Relaxed structures: Al5P3As2

One point defect at a time was put into Al5P3As2: Al vacancy (site 2 of 5); Al-on-As antisite (site 2 of 2). The perfect cell has 30 atoms. Its lattice was held, and the atoms relaxed.

Al5P3As2 (Cm), relaxed in PBEsol (VASP):
{"group": "Cm", "cell": {"a": 6.803, "b": 3.928, "c": 16.195, "beta": 98.05}, "sites": [["Al", "2a", 0.101, 0.5, 0.8025], ["Al", "2a", 0.1983, 0, 0.5952], ["Al", "2a", 0.3001, 0.5, 0.4], ["Al", "2a", 0.4015, 0, 0.2049], ["Al", "2a", 0.4992, 0.5, 0.9975], ["As", "2a", 0.0501, 0, 0.1506], ["As", "2a", 0.2496, 0, 0.7483], ["P", "2a", 0.1501, 0.5, 0.9503], ["P", "2a", 0.3492, 0.5, 0.5479], ["P", "2a", 0.451, 0, 0.3526]]}

A neutral Al vacancy (site 2 of 5) in Al5P3As2 (Cm), 30-atom cell, relaxed in PBEsol (VASP):
29
Lattice="5.8914 3.4014 0 0 6.8028 0 -1.9638 -1.1338 16.0353" pbc="T T T"
Al 0.025 0.014 0.115
Al 1.958 3.359 0.121
Al 3.888 6.819 0.121
P -0.006 4.532 0.822
P 3.922 4.532 0.822
P 1.953 1.128 0.931
Al -0.002 4.537 3.204
Al 3.929 4.533 3.204
As 0.255 2.121 3.934
As 3.676 2.122 3.942
As 1.965 5.962 3.934
Al 0.029 2.258 6.417
Al 3.914 2.26 6.419
Al 1.97 5.698 6.417
P -0.005 -0.003 7.215
P 1.97 3.42 7.21
P 3.947 6.799 7.21
Al -0.005 -0.003 9.606
Al 1.965 3.41 9.6
Al 3.935 6.799 9.6
P 1.967 1.136 10.369
P 0.001 4.533 10.388
P 3.926 4.537 10.388
Al 1.962 1.133 12.766
Al -0.002 4.534 12.779
Al 3.926 4.534 12.779
As 0.001 2.258 13.658
As 3.929 2.269 13.656
As 1.956 5.675 13.658
